Relaxed structures: La3TiAl2O9

In La3TiAl2O9, every La atom was replaced by Sc, Y or Bi. Each began in the structure of La3TiAl2O9, and the atoms and the lattice relaxed within its symmetry.

Sc3TiAl2O9 (P-3m1), unstable to distortion according to a learned potential, relaxed in PBEsol (VASP):
{"group": "P-3m1", "cell": {"a": 5.195, "c": 6.528}, "sites": [["Al", "2d", "1/3", "2/3", 0.8237], ["O", "3e", 0, 0.5, 0], ["O", "6i", 0.1634, 0.3268, 0.6843], ["Sc", "1a", 0, 0, 0], ["Sc", "2d", "1/3", "2/3", 0.2557], ["Ti", "1b", 0, 0, 0.5]]}

Y3TiAl2O9 (P-3m1), spin-polarized, unstable to distortion according to a learned potential, relaxed in PBEsol (VASP):
{"group": "P-3m1", "cell": {"a": 5.265, "c": 6.508}, "sites": [["Al", "2d", "1/3", "2/3", 0.8387], ["O", "3e", 0, 0.5, 0], ["O", "6i", 0.1697, 0.3395, 0.6744], ["Ti", "1b", 0, 0, 0.5], ["Y", "1a", 0, 0, 0], ["Y", "2d", "1/3", "2/3", 0.3219]]}

Bi3TiAl2O9 (P-3m1), unstable to distortion according to a learned potential, relaxed in PBEsol (VASP):
{"group": "P-3m1", "cell": {"a": 5.39, "c": 6.635}, "sites": [["Al", "2d", "1/3", "2/3", 0.8342], ["Bi", "1a", 0, 0, 0], ["Bi", "2d", "1/3", "2/3", 0.3127], ["O", "3e", 0, 0.5, 0], ["O", "6i", 0.1679, 0.3357, 0.6735], ["Ti", "1b", 0, 0, 0.5]]}

Y3TiAl2O9 (P-3m1), held on the lattice of La3TiAl2O9, spin-polarized, relaxed in r2SCAN (VASP):
{"group": "P-3m1", "cell": {"a": 5.415, "c": 6.688}, "sites": [["Al", "2d", "1/3", "2/3", 0.832], ["O", "3e", 0, 0.5, 0], ["O", "6i", 0.1677, 0.3355, 0.681], ["Ti", "1b", 0, 0, 0.5], ["Y", "1a", 0, 0, 0], ["Y", "2d", "1/3", "2/3", 0.2994]]}

Y3TiAl2O9 (P-3m1), held on the lattice of La3TiAl2O9, spin-polarized, relaxed in PBEsol (VASP):
{"group": "P-3m1", "cell": {"a": 5.402, "c": 6.618}, "sites": [["Al", "2d", "1/3", "2/3", 0.8333], ["O", "3e", 0, 0.5, 0], ["O", "6i", 0.1679, 0.3357, 0.6775], ["Ti", "1b", 0, 0, 0.5], ["Y", "1a", 0, 0, 0], ["Y", "2d", "1/3", "2/3", 0.3057]]}
